Relaxed structures from a DFT study of W on Y's site in YOF (R-3m)

They can include metastable forms and reference structures, such as a clean host or a free molecule. Learned potentials proposed many of the starting structures, and made any amorphous part.

A periodic cell (F44O44WY43, charge -1, atomic moments summing to 1.9 μB), relaxed in r2SCAN:
132
Lattice="-1.8981 -1.0959 12.5995 -11.3886 2.1917 -6.2998 3.7962 -10.9587 -6.2998" pbc="T T T"
O -7.665 -8.723 -10.336
W -6.913 -9.159 -8.611
O -7.568 -4.359 -8.625
O -5.666 -7.636 -8.533
Y -3.744 -8.811 -8.055
Y -5.721 -5.462 -7.997
F -1.87 -9.874 -6.982
F -3.772 -6.594 -6.985
F -9.465 -3.295 -6.975
F -7.586 -6.375 -6.901
F -3.79 -8.79 -5.631
F -0.007 -8.763 -5.605
F -9.533 -5.483 -5.578
F -5.622 -5.47 -5.586
F -1.885 -5.477 -5.606
F -7.562 -2.203 -5.613
F -9.479 1.086 -5.646
F -7.592 -8.764 -5.432
Y -5.713 -9.851 -4.556
Y -1.906 -9.88 -4.554
Y -7.584 -6.617 -4.598
Y -3.772 -6.579 -4.561
Y 0.014 -6.575 -4.554
Y -9.466 -3.339 -4.571
Y -5.674 -3.299 -4.557
Y 1.825 -9.825 -4.53
Y -7.596 -0.001 -4.541
O -5.648 -7.661 -3.992
O -1.888 -7.683 -4.005
O 1.921 -7.621 -4.045
O -7.565 -4.406 -4.011
O -3.763 -4.385 -3.987
O -9.461 -1.177 -4.033
O -5.677 -1.106 -4.005
O 1.679 -9.742 -2.366
O -5.684 -9.865 -2.284
O -1.896 -9.875 -2.285
O -7.574 -6.599 -2.286
O -3.765 -6.579 -2.278
O 0.012 -6.586 -2.283
O -9.463 -3.317 -2.293
O -5.669 -3.31 -2.286
O -1.869 -3.29 -2.278
O -7.517 -0.045 -2.264
O -3.771 -0.012 -2.287
O -11.406 -0.04 -2.244
Y -9.426 -1.125 -1.76
Y -9.484 -7.676 -1.727
Y -5.668 -7.671 -1.74
Y -1.869 -7.689 -1.727
Y 1.927 -7.713 -1.726
Y -7.571 -4.414 -1.742
Y -3.765 -4.398 -1.726
Y 0.023 -4.409 -1.734
Y -5.648 -1.126 -1.729
Y -1.868 -1.093 -1.732
F -7.563 -8.776 -0.676
F -3.779 -8.775 -0.678
F -9.473 -5.49 -0.687
F -5.672 -5.49 -0.68
F -1.88 -5.482 -0.672
F -7.58 -2.228 -0.694
F -3.768 -2.207 -0.68
F 0.029 -2.213 -0.683
F -0.047 -8.746 -0.62
F -9.537 1.116 -0.629
F -0.033 -10.93 0.722
F -9.467 -7.693 0.687
F -5.668 -7.671 0.681
F -1.911 -7.651 0.713
F -7.576 -4.41 0.684
F -3.78 -4.395 0.699
F 0.015 -4.403 0.683
F -9.464 -1.09 0.663
F -5.708 -1.122 0.666
F -1.862 -1.106 0.684
Y -7.515 -8.787 1.685
Y -3.754 -8.761 1.737
Y -9.468 -5.49 1.726
Y 0.056 -2.252 1.687
Y -11.371 -2.203 1.727
Y -7.586 -2.194 1.73
Y -3.782 -2.207 1.732
Y 0.002 -8.767 1.751
Y -5.691 -5.489 1.754
Y -1.892 -5.476 1.762
O -1.893 -9.867 2.314
O 1.876 -9.852 2.317
O -5.615 -9.849 2.268
O -7.57 -6.614 2.303
O -3.795 -6.572 2.313
O -0.008 -6.567 2.315
O -9.473 -3.283 2.276
O -5.698 -3.303 2.282
O -1.859 -3.286 2.302
O -11.375 -0.037 2.3
O -7.593 -0.009 2.297
O -3.836 -0.047 2.251
O -3.773 -8.772 4.019
O 0.001 -8.759 4.033
O -5.694 -5.479 4.025
O -1.906 -5.476 4.033
O -11.371 -2.21 4.011
O -7.585 -2.198 4.008
O -3.811 -2.225 3.976
Y -11.372 -0.015 4.55
Y -1.88 -9.868 4.577
Y -3.799 -6.58 4.581
Y 0.005 -6.567 4.577
Y -9.48 -3.295 4.563
Y -5.691 -3.289 4.562
Y -1.93 -3.269 4.602
Y -7.577 -0.009 4.571
Y -3.756 -0.006 4.577
F 0.002 -10.96 5.61
F -1.894 -7.672 5.628
F -7.586 -4.389 5.624
F -3.798 -4.38 5.632
F 0.031 -4.378 5.597
F -9.476 -1.102 5.624
F -5.688 -1.122 5.623
F -2.069 -1.194 5.696
F 0.013 -6.557 6.968
F -5.683 -3.302 6.996
F -1.872 -3.346 7.011
F -7.568 -0.013 6.985
Y -5.677 -1.102 8.036
Y -1.868 -1.078 8
Y -3.774 -4.382 8.05
O -1.882 -5.495 8.604
O -3.777 -2.196 8.592
O -1.873 -1.101 10.317

A periodic cell (F44O44WY43, charge -3), relaxed in r2SCAN:
132
Lattice="-1.8981 -1.0959 12.5995 -11.3886 2.1917 -6.2998 3.7962 -10.9587 -6.2998" pbc="T T T"
O -7.598 -8.771 -11.907
W -7.597 -8.774 -8.623
O -7.589 -4.364 -8.62
O -5.869 -7.782 -8.48
Y -3.848 -8.797 -8.051
Y -5.742 -5.533 -8.058
F -1.928 -9.892 -7.012
F -3.855 -6.611 -7.042
F -9.454 -3.303 -7.005
F -7.595 -6.353 -6.891
F -0.06 -8.748 -5.653
F -9.247 0.966 -5.731
F -3.736 -8.719 -5.58
F -9.584 -5.466 -5.6
F -5.63 -5.473 -5.587
F -1.931 -5.503 -5.639
F -7.597 -2.181 -5.611
F -7.593 -8.771 -5.486
Y 2.109 -9.995 -4.611
Y -5.713 -9.86 -4.592
Y -1.858 -9.871 -4.569
Y -7.613 -6.603 -4.595
Y -3.787 -6.587 -4.56
Y 0.027 -6.62 -4.554
Y -5.703 -3.309 -4.586
Y -9.522 -3.245 -4.577
Y -7.594 0.001 -4.562
O -7.622 -4.388 -4.051
O -5.682 -7.664 -4.006
O -1.874 -7.67 -3.986
O 1.892 -7.693 -4
O -3.784 -4.382 -4.008
O -9.517 -1.075 -4.009
O -5.666 -1.119 -4.034
O -5.678 -9.871 -2.304
O -1.891 -9.876 -2.301
O -7.601 -6.571 -2.306
O -3.785 -6.586 -2.295
O 0.018 -6.6 -2.272
O -5.73 -3.316 -2.341
O -1.898 -3.292 -2.3
O -9.493 -3.242 -2.319
O -7.56 -0.032 -2.329
O -3.793 -0.012 -2.302
O 2.064 -9.971 -2.18
O -11.394 0.196 -2.175
Y 1.946 -7.717 -1.751
Y -7.625 -4.387 -1.777
Y -3.802 -4.384 -1.752
Y -5.684 -1.119 -1.765
Y -9.501 -1.032 -1.772
Y -9.5 -7.705 -1.713
Y -5.698 -7.675 -1.742
Y -1.881 -7.689 -1.735
Y 0.005 -4.404 -1.734
Y -1.851 -1.078 -1.718
F 0.038 -8.816 -0.755
F -7.532 -8.738 -0.775
F -9.514 -5.377 -0.774
F -3.901 -2.268 -0.766
F 0.008 -2.265 -0.772
F -3.776 -8.784 -0.698
F -5.694 -5.46 -0.705
F -1.913 -5.491 -0.707
F -7.583 -2.192 -0.694
F -9.271 0.973 -0.589
F -5.651 -7.658 0.646
F -9.474 -7.401 0.574
F -0.009 -4.44 0.643
F -2.143 -1.242 0.563
F -0.051 -10.909 0.717
F -1.873 -7.68 0.666
F -7.612 -4.41 0.661
F -3.777 -4.398 0.681
F -9.514 -1.165 0.694
F -5.678 -1.104 0.683
Y -7.81 -8.896 1.688
Y -3.84 -8.772 1.744
Y -0.016 -8.761 1.747
Y -9.485 -5.492 1.747
Y -5.717 -5.531 1.728
Y -1.892 -5.443 1.74
Y -11.386 -2.196 1.742
Y -7.591 -2.203 1.708
Y -3.799 -2.206 1.735
Y -0.002 -1.947 1.684
O -5.705 -9.852 2.315
O -1.933 -9.862 2.302
O 1.87 -9.846 2.291
O -7.584 -6.603 2.311
O -3.791 -6.581 2.292
O -0.02 -6.555 2.309
O -9.48 -3.283 2.291
O -5.717 -3.336 2.255
O -1.879 -3.284 2.31
O -11.381 -0.027 2.291
O -7.583 -0.013 2.262
O -3.781 0.001 2.305
O -3.814 -8.761 4.028
O -0.021 -8.75 4.001
O -5.697 -5.5 4.015
O -1.919 -5.465 4.013
O -11.382 -2.207 3.997
O -7.556 -2.21 3.971
O -3.845 -2.229 3.972
Y -9.48 -3.284 4.546
Y -5.703 -3.318 4.541
Y -1.898 -3.237 4.54
Y -7.584 -0.012 4.533
Y -3.751 -0.033 4.534
Y -1.915 -9.864 4.567
Y -3.801 -6.577 4.56
Y -0.003 -6.552 4.551
Y -11.416 0.018 4.584
F -0.064 -10.92 5.533
F -0.008 -4.341 5.547
F -9.386 -1.156 5.53
F -1.89 -7.644 5.614
F -7.616 -4.403 5.599
F -3.787 -4.373 5.619
F -5.683 -1.107 5.611
F -2.126 -1.228 5.695
F 0.006 -6.551 6.977
F -1.871 -3.357 7.016
F -5.701 -3.314 6.957
F -7.598 0.004 6.977
Y -3.786 -4.386 8.038
Y -5.685 -1.097 8.028
Y -1.874 -1.082 7.986
O -1.905 -5.518 8.593
O -3.796 -2.201 8.562
O -1.893 -1.096 10.234

A periodic cell (F44O44WY43, charge -2, atomic moments summing to 2.8 μB), relaxed in r2SCAN:
132
Lattice="-1.8981 -1.0959 12.5995 -11.3886 2.1917 -6.2998 3.7962 -10.9587 -6.2998" pbc="T T T"
O -7.631 -8.744 -10.402
W -6.814 -9.215 -8.587
O -5.596 -7.543 -8.572
O -7.572 -4.349 -8.619
Y -3.788 -8.801 -8.075
Y -5.711 -5.456 -8.014
F -1.865 -9.869 -6.978
F -3.747 -6.569 -6.959
F -9.463 -3.292 -6.976
F -7.575 -6.372 -6.897
F -9.457 1.074 -5.666
F -3.774 -8.772 -5.612
F 0.009 -8.765 -5.606
F -9.538 -5.487 -5.585
F -5.621 -5.464 -5.581
F -1.869 -5.474 -5.597
F -7.555 -2.204 -5.621
F -7.585 -8.767 -5.433
Y -1.89 -9.878 -4.56
Y -7.578 -6.613 -4.595
Y -3.766 -6.58 -4.565
Y 0.027 -6.582 -4.55
Y -9.474 -3.33 -4.574
Y -5.676 -3.291 -4.563
Y -5.703 -9.85 -4.544
Y 1.872 -9.85 -4.519
Y -7.614 0.016 -4.531
O -9.451 -1.192 -4.055
O -5.647 -7.659 -3.987
O -1.877 -7.679 -4.002
O 1.929 -7.632 -4.034
O -7.569 -4.401 -4.02
O -3.762 -4.385 -3.992
O -5.672 -1.105 -4.011
O 1.706 -9.758 -2.352
O -5.678 -9.866 -2.276
O -1.892 -9.873 -2.288
O -7.577 -6.589 -2.288
O -3.769 -6.578 -2.28
O 0.022 -6.587 -2.277
O -9.471 -3.315 -2.301
O -5.674 -3.309 -2.296
O -1.871 -3.294 -2.282
O -11.451 -0.144 -2.278
O -7.497 -0.05 -2.267
O -3.77 -0.01 -2.289
Y -9.454 -1.084 -1.78
Y -9.478 -7.678 -1.723
Y -5.678 -7.669 -1.73
Y -1.866 -7.688 -1.731
Y 1.94 -7.721 -1.728
Y -7.58 -4.398 -1.749
Y -3.772 -4.394 -1.732
Y 0.027 -4.405 -1.725
Y -5.652 -1.123 -1.734
Y -1.87 -1.096 -1.729
F -7.568 -8.772 -0.683
F -3.774 -8.77 -0.687
F -9.475 -5.479 -0.695
F -5.679 -5.485 -0.694
F -1.882 -5.485 -0.685
F -7.578 -2.219 -0.698
F -3.776 -2.215 -0.694
F 0.022 -2.209 -0.69
F -0.047 -8.755 -0.626
F -9.484 1.09 -0.573
F -0.03 -10.932 0.724
F -9.47 -7.663 0.674
F -5.666 -7.661 0.674
F -1.905 -7.653 0.699
F -7.579 -4.388 0.666
F -3.793 -4.406 0.674
F 0.007 -4.409 0.677
F -9.47 -1.103 0.682
F -5.702 -1.115 0.664
F -1.892 -1.118 0.666
Y -7.544 -8.795 1.73
Y -3.756 -8.756 1.733
Y -9.468 -5.483 1.724
Y -5.694 -5.49 1.74
Y -1.893 -5.475 1.749
Y -11.369 -2.206 1.729
Y -7.584 -2.192 1.72
Y -3.787 -2.209 1.721
Y 0.051 -2.22 1.73
Y -0.003 -8.767 1.752
O -5.59 -9.843 2.244
O -1.893 -9.869 2.311
O 1.878 -9.851 2.314
O -7.577 -6.565 2.277
O -3.793 -6.568 2.303
O -0.011 -6.573 2.31
O -9.47 -3.277 2.282
O -5.702 -3.305 2.275
O -1.904 -3.304 2.274
O -11.372 -0.036 2.306
O -7.585 -0.005 2.296
O -3.824 -0.048 2.255
O -3.768 -8.766 4.013
O 0.004 -8.763 4.032
O -5.683 -5.472 4.014
O -1.905 -5.488 4.024
O -11.37 -2.205 4.016
O -7.58 -2.195 4
O -3.82 -2.225 3.972
Y -1.885 -9.869 4.579
Y -3.799 -6.585 4.574
Y 0.008 -6.564 4.573
Y -9.477 -3.288 4.568
Y -5.69 -3.289 4.557
Y -1.929 -3.281 4.584
Y -11.374 -0.009 4.565
Y -7.569 -0.01 4.573
Y -3.746 -0.011 4.571
F 0.011 -10.964 5.608
F -1.891 -7.674 5.63
F -7.578 -4.373 5.624
F -3.807 -4.391 5.635
F 0.023 -4.413 5.628
F -9.462 -1.104 5.616
F -5.682 -1.121 5.621
F -2.072 -1.205 5.697
F 0.012 -6.573 6.98
F -5.679 -3.3 6.994
F -1.876 -3.348 7.018
F -7.555 -0.011 6.974
Y -3.773 -4.385 8.047
Y -5.682 -1.103 8.035
Y -1.867 -1.083 8.004
O -1.88 -5.496 8.611
O -3.778 -2.199 8.592
O -1.876 -1.103 10.314

A periodic cell (F44O44WY43, atomic moments summing to 0.9 μB), relaxed in r2SCAN:
132
Lattice="-1.8981 -1.0959 12.5995 -11.3886 2.1917 -6.2998 3.7962 -10.9587 -6.2998" pbc="T T T"
O -7.626 -8.747 -10.291
O -7.564 -4.363 -8.628
W -6.951 -9.142 -8.537
O -5.729 -7.72 -8.544
Y -3.706 -8.824 -8.033
Y -5.727 -5.441 -7.991
F -1.869 -9.881 -6.988
F -3.817 -6.623 -7.025
F -9.466 -3.295 -6.979
F -7.577 -6.395 -6.917
F -3.786 -8.797 -5.636
F -0.003 -8.773 -5.607
F -9.521 -5.48 -5.581
F -5.623 -5.472 -5.593
F -1.906 -5.49 -5.627
F -7.578 -2.196 -5.601
F -9.494 1.09 -5.632
F -7.588 -8.766 -5.437
Y -1.902 -9.885 -4.551
Y -7.584 -6.617 -4.599
Y -3.771 -6.581 -4.56
Y 0.011 -6.582 -4.566
Y -9.462 -3.34 -4.571
Y -5.672 -3.302 -4.553
Y -5.708 -9.855 -4.544
Y 1.826 -9.826 -4.532
Y -7.587 -0.011 -4.548
O 1.925 -7.623 -4.057
O -5.645 -7.663 -3.997
O -1.887 -7.687 -4.011
O -7.563 -4.406 -4.008
O -3.764 -4.388 -3.989
O -9.49 -1.153 -4.009
O -5.681 -1.107 -4.004
O 1.687 -9.745 -2.375
O -5.682 -9.868 -2.282
O -1.892 -9.878 -2.286
O -7.569 -6.605 -2.288
O -3.76 -6.58 -2.282
O 0.014 -6.591 -2.294
O -9.456 -3.322 -2.288
O -5.663 -3.311 -2.281
O -1.867 -3.292 -2.283
O -11.368 0.048 -2.258
O -7.531 -0.043 -2.266
O -3.771 -0.015 -2.292
Y -5.657 -7.67 -1.751
Y 0.02 -4.42 -1.753
Y -9.486 -7.677 -1.742
Y -1.867 -7.692 -1.731
Y 1.922 -7.712 -1.729
Y -7.561 -4.428 -1.74
Y -3.758 -4.401 -1.727
Y -9.399 -1.162 -1.738
Y -5.64 -1.131 -1.729
Y -1.869 -1.094 -1.747
F -7.559 -8.782 -0.685
F -3.778 -8.778 -0.677
F -9.471 -5.503 -0.683
F -5.663 -5.493 -0.675
F -1.875 -5.485 -0.672
F -7.576 -2.235 -0.693
F -3.755 -2.203 -0.673
F 0.031 -2.218 -0.692
F -0.038 -8.744 -0.625
F -9.541 1.111 -0.615
F -0.026 -10.936 0.711
F -9.459 -7.722 0.693
F -5.672 -7.676 0.675
F -1.913 -7.655 0.715
F -7.572 -4.425 0.694
F -3.767 -4.393 0.711
F 0.015 -4.402 0.673
F -9.461 -1.099 0.66
F -5.704 -1.127 0.667
F -1.832 -1.098 0.694
Y -7.51 -8.765 1.622
Y 0.037 -2.274 1.623
Y -3.756 -8.769 1.735
Y 0.004 -8.768 1.742
Y -9.471 -5.488 1.723
Y -11.374 -2.206 1.723
Y -7.585 -2.198 1.737
Y -3.785 -2.207 1.733
Y -5.685 -5.487 1.756
Y -1.892 -5.488 1.758
O -3.827 -0.053 2.25
O -1.892 -9.87 2.309
O 1.878 -9.854 2.311
O -5.656 -9.843 2.291
O -7.565 -6.647 2.32
O -3.799 -6.581 2.313
O -0.004 -6.563 2.312
O -9.475 -3.289 2.273
O -5.694 -3.304 2.286
O -1.831 -3.28 2.32
O -11.374 -0.04 2.293
O -7.591 -0.013 2.299
O -3.773 -8.783 4.019
O 0.003 -8.758 4.025
O -5.703 -5.481 4.028
O -1.912 -5.478 4.03
O -11.376 -2.215 4.001
O -7.59 -2.201 4.011
O -3.808 -2.23 3.979
Y -11.37 -0.021 4.534
Y -1.868 -9.873 4.572
Y -3.802 -6.586 4.579
Y 0.004 -6.574 4.572
Y -9.487 -3.294 4.559
Y -5.697 -3.287 4.566
Y -1.954 -3.283 4.607
Y -7.575 -0.01 4.572
Y -3.756 -0.003 4.578
F 0.006 -10.962 5.606
F -1.894 -7.676 5.62
F -7.598 -4.395 5.623
F -3.795 -4.381 5.623
F 0.029 -4.336 5.557
F -9.489 -1.104 5.628
F -5.694 -1.121 5.624
F -2.044 -1.196 5.678
F 0.016 -6.543 6.951
F -5.688 -3.306 6.992
F -1.873 -3.348 7
F -7.588 -0.01 6.997
Y -3.779 -4.386 8.046
Y -5.675 -1.104 8.032
Y -1.868 -1.08 7.996
O -1.888 -5.503 8.587
O -3.777 -2.199 8.585
O -1.871 -1.104 10.312

A periodic cell (F44O44WY43, charge +2, atomic moments summing to 1 μB), relaxed in r2SCAN:
132
Lattice="-1.8981 -1.0959 12.5995 -11.3886 2.1917 -6.2998 3.7962 -10.9587 -6.2998" pbc="T T T"
O -7.606 -8.748 -10.272
O -7.593 -4.335 -8.634
O -5.945 -7.879 -8.483
W -7.611 -8.73 -8.265
Y -3.743 -8.832 -7.995
Y -5.718 -5.415 -8
F -3.903 -6.64 -7.111
F -1.892 -9.884 -6.996
F -7.581 -6.365 -6.969
F -9.471 -3.264 -7.001
F -7.583 -8.755 -6.145
F -1.939 -5.528 -5.665
F 0.016 -8.788 -5.64
F -3.716 -8.728 -5.598
F -5.635 -5.457 -5.605
F -9.533 -5.439 -5.61
F -7.622 -2.153 -5.594
F -9.519 1.117 -5.612
Y 1.879 -9.85 -4.693
Y -5.657 -9.876 -4.617
Y -1.877 -9.867 -4.55
Y -3.79 -6.583 -4.579
Y 0.004 -6.587 -4.569
Y -7.578 -6.54 -4.616
Y -5.68 -3.283 -4.563
Y -7.59 -0.002 -4.566
Y -9.488 -3.273 -4.546
O -5.733 -7.699 -4.085
O 1.902 -7.76 -3.958
O -1.862 -7.677 -4.001
O -7.589 -4.378 -4.028
O -3.784 -4.391 -4.006
O -9.549 -1.063 -3.952
O -5.682 -1.098 -4.021
O -5.686 -9.86 -2.32
O -1.9 -9.886 -2.286
O -7.574 -6.573 -2.318
O -3.797 -6.599 -2.331
O 0.026 -6.566 -2.288
O -9.459 -3.284 -2.276
O -5.679 -3.297 -2.295
O -1.885 -3.287 -2.307
O -7.543 -0.031 -2.327
O -3.774 0.001 -2.304
O -11.353 0.324 -2.221
O 2.171 -10.041 -2.116
Y -9.462 -7.671 -1.797
Y -5.686 -7.677 -1.779
Y -0.004 -4.381 -1.764
Y -1.887 -1.105 -1.777
Y -1.884 -7.677 -1.745
Y 1.927 -7.58 -1.695
Y -7.572 -4.398 -1.74
Y -3.783 -4.396 -1.744
Y -9.418 -1.098 -1.693
Y -5.653 -1.115 -1.745
F 0.11 -8.825 -0.806
F -7.589 -8.772 -0.703
F -3.789 -8.761 -0.689
F -9.488 -5.501 -0.701
F -5.666 -5.486 -0.684
F -1.901 -5.489 -0.7
F -7.55 -2.187 -0.676
F -3.769 -2.198 -0.692
F 0.013 -2.185 -0.691
F -9.274 0.973 -0.626
F -0.037 -10.921 0.692
F -9.479 -7.696 0.663
F -5.713 -7.684 0.663
F -1.839 -7.692 0.654
F -7.598 -4.44 0.697
F -3.757 -4.366 0.717
F 0.003 -4.372 0.669
F -9.494 -1.17 0.691
F -5.623 -1.08 0.72
F -1.869 -1.087 0.675
Y -7.561 -8.758 1.64
Y -3.793 -8.773 1.727
Y 0.013 -8.765 1.713
Y -9.482 -5.484 1.724
Y -5.685 -5.491 1.73
Y -1.888 -5.484 1.737
Y -11.387 -2.192 1.709
Y -7.584 -2.203 1.727
Y -3.786 -2.2 1.73
Y 0.009 -2.218 1.657
O 1.962 -9.89 2.208
O -11.38 0.06 2.21
O -1.903 -9.856 2.277
O -5.749 -9.824 2.345
O -3.79 -6.593 2.272
O 0.005 -6.557 2.298
O -9.488 -3.297 2.277
O -5.694 -3.306 2.269
O -1.824 -3.26 2.35
O -7.583 0 2.265
O -7.591 -6.661 2.352
O -3.701 0.044 2.363
O -3.788 -8.787 4.009
O 0.035 -8.779 3.963
O -5.704 -5.479 4.007
O -1.915 -5.489 4.009
O -11.401 -2.162 3.958
O -7.596 -2.182 3.998
O -3.839 -2.218 3.969
Y -1.884 -9.859 4.531
Y -9.497 -3.248 4.542
Y -11.383 0.02 4.505
Y -3.8 -6.596 4.551
Y 0.01 -6.577 4.55
Y -5.717 -3.3 4.553
Y -1.956 -3.305 4.597
Y -3.853 -0.07 4.612
Y -7.607 0.007 4.555
F 0 -4.286 5.499
F 0.018 -10.957 5.605
F -1.87 -7.686 5.601
F -7.63 -4.386 5.602
F -3.792 -4.381 5.597
F -2.079 -1.226 5.648
F -9.518 -1.079 5.605
F -5.697 -1.103 5.615
F 0.018 -6.574 6.973
F -1.885 -3.358 6.996
F -5.703 -3.307 6.964
F -7.632 0.008 6.996
Y -3.802 -4.402 8.018
Y -5.7 -1.098 8.026
Y -1.919 -1.116 7.978
O -1.907 -5.512 8.566
O -3.796 -2.201 8.552
O -1.899 -1.096 10.274

A periodic cell (F44O44WY43, charge -5, atomic moments summing to 1.8 μB), relaxed in r2SCAN:
132
Lattice="-1.8981 -1.0959 12.5995 -11.3886 2.1917 -6.2998 3.7962 -10.9587 -6.2998" pbc="T T T"
O -7.625 -8.767 -11.97
W -7.692 -8.714 -8.697
O -7.578 -4.33 -8.61
O -5.733 -7.799 -8.407
Y -3.858 -8.807 -8.051
Y -5.795 -5.635 -8.08
F -1.919 -9.907 -6.994
F -3.794 -6.579 -6.978
F -9.443 -3.302 -6.988
F -7.604 -6.271 -6.783
F -0.086 -8.728 -5.657
F -9.252 0.974 -5.719
F -9.6 -5.464 -5.557
F -1.902 -5.492 -5.597
F -7.587 -2.189 -5.602
F -7.594 -8.773 -5.484
F -3.729 -8.705 -5.549
F -5.613 -5.477 -5.547
Y 2.084 -9.992 -4.614
Y -5.714 -9.864 -4.578
Y -1.874 -9.868 -4.56
Y -7.615 -6.604 -4.561
Y -3.786 -6.584 -4.554
Y -9.526 -3.251 -4.571
Y -5.7 -3.316 -4.585
Y -7.599 0.002 -4.555
Y 0.024 -6.614 -4.538
O -5.681 -7.671 -3.985
O -1.881 -7.666 -3.966
O 1.866 -7.671 -4.028
O -7.617 -4.391 -4.034
O -3.771 -4.379 -3.989
O -9.504 -1.091 -4.028
O -5.655 -1.126 -4.033
O -5.674 -9.879 -2.284
O -1.896 -9.881 -2.295
O -7.602 -6.569 -2.278
O -3.788 -6.586 -2.282
O 0.015 -6.599 -2.262
O -9.497 -3.25 -2.319
O -5.726 -3.322 -2.341
O -1.897 -3.292 -2.282
O -7.531 -0.05 -2.336
O -3.793 -0.021 -2.291
O 1.901 -9.892 -2.146
O -11.325 0.082 -2.108
Y 1.985 -7.754 -1.775
Y -7.631 -4.377 -1.762
Y -5.683 -1.127 -1.76
Y -9.502 -1.018 -1.771
Y -9.506 -7.708 -1.692
Y -5.693 -7.681 -1.725
Y -1.866 -7.701 -1.719
Y -3.801 -4.389 -1.738
Y 0.016 -4.416 -1.716
Y -1.842 -1.077 -1.694
F -7.524 -8.736 -0.769
F -9.522 -5.371 -0.777
F -3.913 -2.286 -0.758
F 0.009 -2.283 -0.759
F -3.767 -8.794 -0.693
F -0.025 -8.783 -0.686
F -5.7 -5.452 -0.707
F -1.92 -5.497 -0.703
F -7.576 -2.21 -0.684
F -9.182 0.919 -0.517
F -2.175 -1.237 0.546
F -5.61 -7.637 0.633
F -9.469 -7.391 0.558
F -0.006 -4.483 0.639
F -1.906 -7.669 0.698
F -7.622 -4.419 0.664
F -3.788 -4.412 0.683
F -9.514 -1.187 0.724
F -5.699 -1.118 0.68
F -0.068 -10.898 0.752
Y -7.854 -8.903 1.723
Y -5.718 -5.532 1.747
Y -11.378 -2.208 1.749
Y -7.593 -2.214 1.718
Y -0.022 -1.92 1.721
Y -3.847 -8.769 1.759
Y -0.02 -8.76 1.752
Y -9.487 -5.523 1.775
Y -1.895 -5.445 1.761
Y -3.791 -2.201 1.759
O -5.687 -9.857 2.299
O -1.943 -9.863 2.315
O 1.869 -9.853 2.314
O -7.556 -6.607 2.287
O -3.794 -6.578 2.311
O -0.031 -6.561 2.326
O -9.476 -3.292 2.303
O -5.728 -3.342 2.258
O -1.877 -3.306 2.27
O -11.374 -0.025 2.313
O -7.592 -0.019 2.276
O -3.837 0.002 2.266
O -3.809 -8.753 4.036
O -0.028 -8.752 4.012
O -5.705 -5.512 4.021
O -1.917 -5.448 4.02
O -3.882 -2.264 3.976
O -11.376 -2.205 4.017
O -7.556 -2.216 3.983
Y -1.844 -3.148 4.508
Y -3.713 -0.06 4.509
Y -7.57 -0.02 4.547
Y -1.927 -9.86 4.574
Y -3.805 -6.56 4.575
Y -0.014 -6.538 4.568
Y -9.476 -3.295 4.561
Y -5.707 -3.345 4.555
Y -11.418 0.015 4.612
F -0.081 -10.91 5.526
F -1.894 -7.634 5.62
F -7.612 -4.4 5.63
F -3.797 -4.387 5.648
F -0.002 -4.394 5.604
F -9.381 -1.155 5.551
F -5.694 -1.125 5.634
F -2.205 -1.267 5.794
F 0.003 -6.567 7.002
F -5.691 -3.32 6.982
F -7.584 -0.003 6.984
F -1.859 -3.37 7.052
Y -3.771 -4.381 8.046
Y -5.678 -1.099 8.037
Y -1.869 -1.087 8.01
O -1.898 -5.513 8.618
O -3.793 -2.203 8.585
O -1.893 -1.1 10.25
